Relaxed structures: Cu3SbS4

In Cu3SbS4, one S atom in 16 (site 3 of 3) was replaced by Te, I or Bi. All runs used one cell of 32 atoms, in which the atoms and the lattice relaxed.

Cu3SbS4 (Pmn21), relaxed in LDA (CP2K):
{"group": "Pmn2_1", "cell": {"a": 7.454, "b": 6.431, "c": 6.191}, "sites": [["Cu", "2a", 0, 0.1668, 0.9971], ["Cu", "4b", 0.2493, 0.6686, 0.9973], ["S", "2a", 0, 0.1895, 0.6362], ["S", "2a", 0, 0.8332, 0.103], ["S", "4b", 0.2324, 0.3457, 0.1364], ["Sb", "2a", 0, 0.8334, 0.5005]]}

Te substituting for S (site 3 of 3) in Cu3SbS4 (Pmn21), 1 in 16, relaxed in r2SCAN (our DFT code):
32
Lattice="0.0066 6.5928 6.3157 -0.0046 -6.5845 6.307 7.6295 0.0107 6.3125" pbc="T T T"
Sb 0.004 1.12 3.164
S 1.842 -2.25 5.448
S 3.828 1.177 5.479
Cu 1.931 -4.418 6.279
Cu 0.014 -1.122 6.287
Sb 3.828 -1.103 6.278
Cu 1.901 1.951 6.445
S 2.009 -4.379 8.561
S 5.634 2.27 8.646
S 7.6 -1.153 8.678
S 3.817 -1.096 8.715
S 1.987 2.228 8.69
S 3.834 5.501 8.807
Cu 1.897 -2.197 9.209
Cu 3.83 -5.468 9.479
Cu 5.683 -2.171 9.499
Cu 3.836 1.088 9.491
Cu 1.924 4.415 9.463
Cu 5.724 4.413 9.503
Te 1.753 -2.293 11.749
S 5.829 -2.25 11.784
S 3.881 1.259 11.778
S 5.823 4.367 11.799
S 7.607 -5.384 11.927
S 7.608 1.081 11.93
Cu 5.701 -4.374 12.668
Sb 3.944 -0.995 12.675
Cu 5.779 2.232 12.675
Cu 7.467 5.675 12.741
S 7.583 -1.176 14.878
S 5.651 2.288 14.959
Sb 7.614 1.093 15.795

Te substituting for S (site 3 of 3) in Cu3SbS4 (Pmn21), 1 in 16, relaxed in PBEsol (our DFT code):
32
Lattice="0.0019 6.5238 6.2697 -0.0087 -6.5228 6.2685 7.5678 0.0067 6.265" pbc="T T T"
Sb -0.001 1.126 3.145
S 1.787 -2.241 5.394
S 3.786 1.214 5.429
Cu 1.917 -4.361 6.234
Cu -0.001 -1.127 6.244
Sb 3.809 -1.097 6.228
Cu 1.878 1.927 6.403
S 2.041 -4.326 8.487
S 7.534 -1.185 8.61
S 2.003 2.219 8.617
S 5.532 2.258 8.56
S 3.782 -1.081 8.7
S 3.791 5.439 8.807
Cu 1.881 -2.179 9.141
Cu 3.795 -5.428 9.425
Cu 5.635 -2.155 9.421
Cu 3.799 1.071 9.419
Cu 1.889 4.368 9.393
Cu 5.677 4.362 9.431
Te 1.718 -2.279 11.661
S 5.807 -2.266 11.673
S 3.833 1.284 11.67
S 5.834 4.294 11.697
S 7.55 -5.341 11.899
S 7.537 1.048 11.904
Cu 5.648 -4.349 12.572
Sb 3.929 -0.98 12.603
Cu 5.715 2.195 12.576
Cu 7.403 5.615 12.661
S 7.515 -1.229 14.758
S 5.548 2.268 14.832
Sb 7.54 1.072 15.68

Te substituting for S (site 3 of 3) in Cu3SbS4 (Pmn21), 1 in 16, relaxed in HSE06 (our DFT code):
32
Lattice="0.0141 6.6502 6.3453 -0.0009 -6.6348 6.3293 7.6888 0.0164 6.3453" pbc="T T T"
Sb 0.004 1.128 3.164
S 1.908 -2.241 5.504
S 3.867 1.122 5.524
Cu 1.954 -4.469 6.3
Cu 0.031 -1.071 6.303
Sb 3.854 -1.117 6.309
Cu 1.939 1.959 6.473
S 1.961 -4.434 8.627
S 3.847 -1.133 8.698
S 7.667 -1.096 8.728
S 5.74 2.272 8.718
S 1.971 2.226 8.754
S 3.885 5.538 8.774
Cu 1.901 -2.199 9.263
Cu 3.857 -5.544 9.515
Cu 3.88 1.053 9.539
Cu 1.954 4.471 9.504
Cu 5.743 -2.168 9.559
Cu 5.782 4.467 9.552
Te 1.776 -2.31 11.815
S 7.67 -5.404 11.904
S 5.849 -2.217 11.882
S 7.678 1.143 11.905
S 3.931 1.2 11.867
S 5.821 4.431 11.877
Cu 5.747 -4.401 12.72
Sb 3.951 -1.027 12.71
Cu 5.824 2.256 12.738
Cu 7.527 5.751 12.783
S 7.648 -1.078 14.973
S 5.756 2.295 15.058
Sb 7.687 1.138 15.859

I substituting for S (site 3 of 3) in Cu3SbS4 (Pmn21), 1 in 16, relaxed in r2SCAN (our DFT code):
32
Lattice="-0.018 6.584 6.3267 -0.0244 -6.6044 6.3482 7.6009 -0.0066 6.3116" pbc="T T T"
S 1.752 -2.266 5.509
S 3.783 1.167 5.511
Cu 1.846 -4.429 6.34
Sb 3.775 -1.133 6.275
Cu 1.861 1.962 6.452
S 1.935 -4.419 8.632
S 5.563 2.267 8.626
S 7.519 -1.204 8.659
S 3.75 -1.114 8.718
S 1.888 2.207 8.687
S 3.651 5.407 8.953
Cu 1.852 -2.257 9.257
Cu 3.76 1.079 9.447
Cu 3.75 -5.559 9.532
Cu 5.606 -2.205 9.475
Sb 7.54 1.09 9.475
Cu 1.754 4.337 9.53
Cu 5.604 4.395 9.523
S 5.768 -2.365 11.724
S 3.695 1.265 11.706
S 5.769 4.331 11.828
I 1.964 -2.164 11.898
S 7.556 1.08 11.931
S 7.54 -5.47 11.962
Cu 7.528 -1.156 12.649
Cu 5.62 2.184 12.649
Cu 5.643 -4.42 12.7
Cu 7.394 5.621 12.75
Sb 4.723 -0.537 13.091
S 7.511 -1.27 14.966
S 5.508 2.237 14.981
Sb 7.5 1.041 15.831

I substituting for S (site 3 of 3) in Cu3SbS4 (Pmn21), 1 in 16, relaxed in PBEsol (our DFT code):
32
Lattice="-0.0365 6.5077 6.2575 -0.0396 -6.5507 6.3025 7.5219 -0.0197 6.2338" pbc="T T T"
S 3.737 1.195 5.438
S 1.671 -2.267 5.464
Sb 3.737 -1.137 6.171
Cu 1.828 -4.384 6.282
Cu 1.84 1.952 6.383
S 1.915 -4.38 8.549
S 5.452 2.24 8.501
S 7.427 -1.261 8.551
S 3.692 -1.112 8.638
S 1.88 2.183 8.597
S 3.586 5.333 8.957
Cu 1.819 -2.24 9.174
Cu 3.71 1.049 9.334
Cu 3.682 -5.51 9.448
Cu 5.526 -2.205 9.354
Sb 7.439 1.054 9.371
Cu 1.695 4.267 9.447
Cu 5.542 4.323 9.409
S 5.723 -2.374 11.58
S 3.638 1.264 11.571
S 5.744 4.236 11.681
I 1.961 -2.141 11.796
S 7.459 -5.446 11.887
S 7.462 1.046 11.863
Cu 7.423 -1.148 12.525
Cu 5.549 2.128 12.508
Cu 5.573 -4.404 12.56
Cu 7.322 5.527 12.599
Sb 4.611 -0.579 12.976
S 7.394 -1.327 14.801
S 5.367 2.186 14.797
Sb 7.387 1.005 15.662

I substituting for S (site 3 of 3) in Cu3SbS4 (Pmn21), 1 in 16, relaxed in HSE06 (our DFT code):
32
Lattice="-0.0049 6.6309 6.3543 -0.0133 -6.647 6.3712 7.6656 -0.0032 6.3515" pbc="T T T"
S 1.858 -2.251 5.543
S 3.812 1.116 5.573
Sb 3.818 -1.136 6.33
Cu 1.873 -4.469 6.385
Cu 1.856 1.975 6.463
S 1.916 -4.46 8.707
S 3.782 -1.164 8.713
S 7.599 -1.123 8.714
S 1.876 2.204 8.743
S 5.685 2.258 8.719
S 3.738 5.445 8.881
Cu 1.833 -2.25 9.331
Cu 5.683 -2.212 9.534
Cu 3.804 1.039 9.493
Sb 7.623 1.114 9.517
Cu 3.793 -5.639 9.613
Cu 1.801 4.404 9.559
Cu 5.665 4.445 9.616
S 5.815 -2.354 11.812
S 3.735 1.211 11.783
S 7.614 -5.475 11.936
S 7.603 1.106 11.91
S 5.777 4.382 11.932
I 2.006 -2.178 11.962
Cu 7.63 -1.133 12.688
Cu 5.655 2.183 12.721
Cu 5.709 -4.449 12.777
Cu 7.483 5.689 12.785
Sb 4.738 -0.575 13.095
S 7.573 -1.16 15.054
S 5.64 2.215 15.087
Sb 7.596 1.078 15.9

Bi substituting for S (site 3 of 3) in Cu3SbS4 (Pmn21), 1 in 16, relaxed in r2SCAN (our DFT code):
32
Lattice="-0.1304 6.6842 6.4052 -0.0664 -6.5512 6.2662 7.5361 0.0291 6.2159" pbc="T T T"
Bi 1.162 3.904 5.015
S -0.054 -5.332 5.382
S 1.755 -2.068 5.444
S 3.648 1.378 5.449
Cu 1.88 -4.332 6.085
Sb 3.875 -1.012 6.233
Cu -0.019 -1.203 6.596
Cu 1.908 1.914 6.674
S 1.839 -4.483 8.371
S 7.459 -1.083 8.416
S 5.549 2.201 8.425
S 5.394 -4.089 8.691
Cu 1.819 -2.293 8.693
S 3.605 -0.923 8.72
S 1.959 2.559 8.843
S 3.791 5.658 8.873
Cu 3.657 -5.394 9.435
Cu 5.499 4.25 9.38
Cu 5.546 -1.948 9.478
Sb 7.457 1.101 9.536
Cu 3.737 1.259 9.508
Cu 1.785 4.756 9.536
S 6.147 4.112 11.609
S 5.641 -2.016 11.78
S 3.726 1.366 11.814
Cu 5.607 -4.26 12.391
Sb 3.57 -0.948 12.648
Cu 7.117 5.916 12.591
Cu 5.479 2.363 12.822
S 7.397 1.075 12.869
S 7.4 -1.242 15.102
Sb 7.366 1.333 15.438

Bi substituting for S (site 3 of 3) in Cu3SbS4 (Pmn21), 1 in 16, relaxed in PBEsol (our DFT code):
32
Lattice="-0.1114 6.6083 6.3011 -0.0829 -6.5029 6.191 7.4708 0.0361 6.1282" pbc="T T T"
Bi 1.181 3.877 4.825
S -0.048 -5.288 5.358
S 1.771 -2.076 5.359
S 3.648 1.403 5.367
Cu 1.863 -4.279 6.05
Sb 3.916 -0.993 6.139
Cu 0.036 -1.225 6.509
Cu 1.894 1.894 6.554
S 1.797 -4.471 8.305
S 7.372 -1.09 8.318
S 5.464 2.188 8.325
Cu 1.788 -2.265 8.376
S 5.303 -4.041 8.563
S 3.577 -0.931 8.622
S 1.956 2.539 8.693
S 3.747 5.601 8.777
Cu 3.616 -5.35 9.317
Cu 5.435 4.218 9.261
Cu 5.498 -1.936 9.365
Cu 3.678 1.228 9.374
Cu 1.754 4.702 9.375
Sb 7.35 1.088 9.484
S 6.09 4.07 11.451
S 5.643 -2.033 11.627
S 3.682 1.339 11.649
Cu 5.561 -4.236 12.252
Cu 7.06 5.858 12.418
Sb 3.54 -0.99 12.468
S 7.342 1.048 12.643
Cu 5.439 2.31 12.623
S 7.303 -1.251 14.905
Sb 7.301 1.321 15.229

Bi substituting for S (site 3 of 3) in Cu3SbS4 (Pmn21), 1 in 16, relaxed in LDA (CP2K):
32
Lattice="-0.0731 6.5094 6.2869 -0.0476 -6.4636 6.2376 7.4571 0.0083 6.1877" pbc="T T T"
Bi 1.239 3.899 5.082
S -0.022 -5.283 5.373
S 1.773 -2.123 5.369
S 3.652 1.342 5.36
Cu 1.872 -4.299 6.062
Sb 3.876 -1.039 6.222
Cu 0.02 -1.201 6.406
Cu 1.927 1.874 6.569
S 1.864 -4.386 8.31
S 5.498 2.141 8.343
S 7.405 -1.129 8.384
S 5.313 -4.058 8.617
S 2.027 2.414 8.719
Cu 1.829 -2.24 8.808
S 3.62 -0.976 8.755
S 3.756 5.492 8.772
Cu 5.473 4.166 9.298
Cu 3.617 -5.331 9.364
Cu 5.54 -1.975 9.403
Cu 3.769 1.176 9.426
Cu 1.806 4.558 9.407
Sb 7.411 1.079 9.504
S 6.001 4.026 11.474
S 5.677 -2.115 11.641
S 3.738 1.285 11.676
Cu 5.574 -4.281 12.327
Sb 3.613 -1.031 12.516
Cu 7.073 5.731 12.498
S 7.362 1.019 12.673
Cu 5.467 2.252 12.672
S 7.313 -1.335 14.824
Sb 7.335 1.183 15.283
